Li2SnGeN2O2 (Pc)

Li2SnGeN2O2 was built from LiSiNO (Pca21) by replacing Si by Sn, then replacing 50% of the Sn by Ge in an ordered pattern.

How was it computed?
VASP relaxed the cell in PBEsol, with PBE PAW potentials (Li_sv, N, O, Ge_d, Sn_d), a 520 eV cutoff, Gaussian smearing of 0.02 eV. That geometry also served for the hybrid HSE06@PBE (GPAW). A copy was also relaxed with the machine-learned potential MACE-MPA-0.

Computing times, on virtual CPUs of a shared server
Method | k-points | One run
PBEsol (VASP) | 4×4×5 | not given
r2SCAN (GPAW) | 4×4×5 | 17 min on 8 CPUs
HSE06@PBE (GPAW) | 3×2×3 | 2.2 min on 4 CPUs
MACE-MPA-0 | n/a | under 1 s on 1 CPU
One run is the wall time to compute the 16-atom cell from scratch, at fixed geometry with those k-points, plus any analysis of its bands, orbitals and charges, which differs between methods.

Where are the atoms?
Monoclinic, Pc (No. 7), with a = 5.175 Å, b = 6.624 Å, c = 5.587 Å, β = 90.1°
Li 2a (0.011, 0.591, 0.117), 2a (0.504, 0.618, 0.410)
N 2a (0.884, 0.101, 0.385), 2a (0.352, 0.118, 0.075)
O 2a (0.386, 0.613, 0.084), 2a (0.882, 0.648, 0.445)
Sn 2a (0.488, 0.145, 0.419)
Ge 2a (0.993, 0.125, 0.065)

Sn has 3 N at 2.05 to 2.08 and 1 O at 1.93 Å; Ge has 3 N at 1.86 to 1.89 and 1 O at 1.74 Å.

What does the calculation predict?
Property | Method and value
Band gap (eV) | PBEsol gives 2.23, HSE06@PBE gives 3.62
Formation energy (eV/atom) | PBEsol gives −1.140, MACE-MPA-0 gives −1.122
Volume per atom (Å³) | PBEsol gives 11.97, MACE-MPA-0 gives 12.50
Bulk modulus (GPa) | MACE-MPA-0 gives 72
Harmonic-mean electron mass (m_e) | PBEsol gives 0.337
Harmonic-mean hole mass (m_e) | PBEsol gives 1.00

In PBEsol the gap is direct; the valence edge is mainly N p and O p.

What is known of its stability?
At 0 K, MACE-MPA-0 finds no imaginary vibration in a supercell of 32 atoms. Its PBEsol energy of mixing from LiSnNO and LiGeNO in the Pca21 structure is +8 meV/atom.